Relaxed structures: VCo3

In VCo3, one Co atom in 24 was replaced by Fe, Ni or Ir. All runs used one cell of 32 atoms, in which the atoms and the lattice relaxed.

VCo3 (Pm-3m), relaxed in HSE06:
{"group": "Pm-3m", "cell": {"a": 3.458}, "sites": [["Co", "3c", 0, 0.5, 0.5], ["V", "1a", 0, 0, 0]]}

VCo3 (Pm-3m), relaxed in HSE12s:
{"group": "Pm-3m", "cell": {"a": 3.448}, "sites": [["Co", "3c", 0, 0.5, 0.5], ["V", "1a", 0, 0, 0]]}

Fe substituting for Co in VCo3 (Pm-3m), 1 in 24, spin-polarized, relaxed in r2SCAN (doubtful):
{"group": "P4/mmm", "cell": {"a": 7.051, "c": 7.006}, "sites": [["Co", "1b", 0, 0, 0.5], ["Co", "1c", 0.5, 0.5, 0], ["Co", "1d", 0.5, 0.5, 0.5], ["Co", "2e", 0, 0.5, 0.5], ["Co", "2f", 0, 0.5, 0], ["Co", "8s", 0, 0.2516, 0.2509], ["Co", "8t", 0.2503, 0.5, 0.2501], ["Fe", "1a", 0, 0, 0], ["V", "4j", 0.2523, 0.2523, 0], ["V", "4k", 0.2496, 0.2496, 0.5]]}

Fe substituting for Co in VCo3 (Pm-3m), 1 in 24, spin-polarized, relaxed in PBEsol:
{"group": "P4/mmm", "cell": {"a": 6.93, "c": 6.94}, "sites": [["Co", "1b", 0, 0, 0.5], ["Co", "1c", 0.5, 0.5, 0], ["Co", "1d", 0.5, 0.5, 0.5], ["Co", "2e", 0, 0.5, 0.5], ["Co", "2f", 0, 0.5, 0], ["Co", "8s", 0, 0.2503, 0.25], ["Co", "8t", 0.2499, 0.5, 0.2503], ["Fe", "1a", 0, 0, 0], ["V", "4j", 0.2492, 0.2492, 0], ["V", "4k", 0.2503, 0.2503, 0.5]]}

Ni substituting for Co in VCo3 (Pm-3m), 1 in 24, relaxed in r2SCAN:
{"group": "P4/mmm", "cell": {"a": 6.965, "c": 6.935}, "sites": [["Co", "1b", 0, 0, 0.5], ["Co", "1c", 0.5, 0.5, 0], ["Co", "1d", 0.5, 0.5, 0.5], ["Co", "2e", 0, 0.5, 0.5], ["Co", "2f", 0, 0.5, 0], ["Co", "8s", 0, 0.2502, 0.2501], ["Co", "8t", 0.2503, 0.5, 0.2501], ["Ni", "1a", 0, 0, 0], ["V", "4j", 0.2523, 0.2523, 0], ["V", "4k", 0.2498, 0.2498, 0.5]]}

Ni substituting for Co in VCo3 (Pm-3m), 1 in 24, relaxed in PBEsol:
{"group": "P4/mmm", "cell": {"a": 6.944, "c": 6.916}, "sites": [["Co", "1b", 0, 0, 0.5], ["Co", "1c", 0.5, 0.5, 0], ["Co", "1d", 0.5, 0.5, 0.5], ["Co", "2e", 0, 0.5, 0.5], ["Co", "2f", 0, 0.5, 0], ["Co", "8s", 0, 0.2502, 0.2502], ["Co", "8t", 0.2503, 0.5, 0.25], ["Ni", "1a", 0, 0, 0], ["V", "4j", 0.2522, 0.2522, 0], ["V", "4k", 0.2498, 0.2498, 0.5]]}

Ir substituting for Co in VCo3 (Pm-3m), 1 in 24, relaxed in r2SCAN:
{"group": "P4/mmm", "cell": {"a": 6.983, "c": 6.997}, "sites": [["Co", "1b", 0, 0, 0.5], ["Co", "1c", 0.5, 0.5, 0], ["Co", "1d", 0.5, 0.5, 0.5], ["Co", "2e", 0, 0.5, 0.5], ["Co", "2f", 0, 0.5, 0], ["Co", "8s", 0, 0.2535, 0.2548], ["Co", "8t", 0.2503, 0.5, 0.2505], ["Ir", "1a", 0, 0, 0], ["V", "4j", 0.2554, 0.2554, 0], ["V", "4k", 0.2497, 0.2497, 0.5]]}

Ir substituting for Co in VCo3 (Pm-3m), 1 in 24, relaxed in PBEsol:
{"group": "P4/mmm", "cell": {"a": 6.963, "c": 6.974}, "sites": [["Co", "1b", 0, 0, 0.5], ["Co", "1c", 0.5, 0.5, 0], ["Co", "1d", 0.5, 0.5, 0.5], ["Co", "2e", 0, 0.5, 0.5], ["Co", "2f", 0, 0.5, 0], ["Co", "8s", 0, 0.2536, 0.2544], ["Co", "8t", 0.2503, 0.5, 0.2506], ["Ir", "1a", 0, 0, 0], ["V", "4j", 0.2555, 0.2555, 0], ["V", "4k", 0.2497, 0.2497, 0.5]]}

Ir substituting for Co in VCo3 (Pm-3m), 1 in 24, relaxed in HSE06:
{"group": "P4/mmm", "cell": {"a": 6.947, "c": 6.962}, "sites": [["Co", "1b", 0, 0, 0.5], ["Co", "1c", 0.5, 0.5, 0], ["Co", "1d", 0.5, 0.5, 0.5], ["Co", "2e", 0, 0.5, 0.5], ["Co", "2f", 0, 0.5, 0], ["Co", "8s", 0, 0.2534, 0.2551], ["Co", "8t", 0.2504, 0.5, 0.2505], ["Ir", "1a", 0, 0, 0], ["V", "4j", 0.2554, 0.2554, 0], ["V", "4k", 0.2494, 0.2494, 0.5]]}

Ir substituting for Co in VCo3 (Pm-3m), 1 in 24, relaxed in HSE12s:
{"group": "P4/mmm", "cell": {"a": 6.929, "c": 6.945}, "sites": [["Co", "1b", 0, 0, 0.5], ["Co", "1c", 0.5, 0.5, 0], ["Co", "1d", 0.5, 0.5, 0.5], ["Co", "2e", 0, 0.5, 0.5], ["Co", "2f", 0, 0.5, 0], ["Co", "8s", 0, 0.2536, 0.2553], ["Co", "8t", 0.2506, 0.5, 0.2506], ["Ir", "1a", 0, 0, 0], ["V", "4j", 0.2552, 0.2552, 0], ["V", "4k", 0.2502, 0.2502, 0.5]]}
